TaMoMn4 (P63/mmc)

The starting structure is that of TaCo2 (P63/mmc), with Co replaced by Mn, and the Ta on one of its sites replaced by Mo.

Method
VASP relaxed the atoms and the lattice in PBE, with PBE PAW potentials (Mn_pv, Mo_pv, Ta_pv), a 520 eV cutoff, Gaussian smearing of 0.1 eV and 7×7×2 k-points along the computed cell's own vectors. The spins are collinear and spin–orbit coupling is left out, so no moment has an orbital part. An atom's moment is the part within a sphere round it, so the atoms' moments needn't add up to the cell's. In a test, a search of spin orders like the one below ended with antiparallel spins for three in four known antiferromagnets, and with parallel ones for seven in eight ferromagnets.

Computing times, on virtual CPUs of a shared Intel Xeon server
Method | k-points | Work | Runs | Total CPU time
PBE (VASP) | 7×7×2 | 1 cell of 24 atoms, relaxed | 5 | 10 h
A total includes any relaxation, mostly from another method's geometry, and further runs for band edges, spin states, other properties or references, whose cells and meshes can differ.

The PBE formation energy is against the pure elements, each relaxed by the same method, and has no fitted corrections. In a test on known compounds, such values lay typically 0.05 eV per atom from measured enthalpies, and over 0.18 in one case of ten. It doesn't show whether the crystal is stable against other compounds.

Results
Property | Method and value
Net spin moment of the 24-atom cell | PBE gives 2.45 μB
Formation energy | PBE gives −0.114 eV/atom
Volume | PBE gives 12.76 Å³ per atom

In PBE the state given has antiparallel spins that don't cancel, and no gap or one of under 0.1 eV. Its spins started with sizes of 4 μB on Mn. The crystal was first relaxed from a start with parallel spins, and two other patterns of signs were then tried at that geometry. The first state is the one given. The nearest other had antiparallel spins that cancel, and lay within 1 meV per atom of Mn of it, above or below. So small a difference leaves the true order open. The relaxation kept the symmetry of the atoms and their starting spins. Any distortions of under 0.02 Å were then averaged out.

Structure
The crystal is hexagonal (P63/mmc). Its 24-atom cell in extended XYZ format, in Å:
24
Lattice="4.7617 0 0 -2.3809 4.1238 0 0 0 15.592" pbc="T T T"
Mn -1.19 2.062 7.796
Mn 0 1.328 3.898
Mn 0 2.749 5.809
Mn 1.15 0.664 11.694
Mn -1.231 3.46 3.898
Mn 1.231 3.46 3.898
Mn 1.19 2.062 7.796
Mn 3.612 0.664 11.694
Mn -1.19 2.062 0
Mn 2.381 2.796 11.694
Mn 2.381 1.375 9.783
Mn 2.381 0 7.796
Mn 0 2.749 1.987
Mn 1.19 2.062 0
Mn 2.381 1.375 13.605
Mn 2.381 0 0
Mo 0 0 9.206
Mo 0 0 6.386
Mo 0 0 1.41
Mo 0 0 14.182
Ta 2.381 1.375 5.386
Ta 0 2.749 10.206
Ta 0 2.749 13.182
Ta 2.381 1.375 2.41

Spin moments in μB, in the same order of atoms:
PBE: 0.46 −0.16 0.18 −0.16 −0.16 −0.16 0.46 −0.16 0.46 −0.16 0.18 0.46 0.18 0.46 0.18 0.46 −0.01 −0.01 −0.01 −0.01 −0.01 −0.01 −0.01 −0.01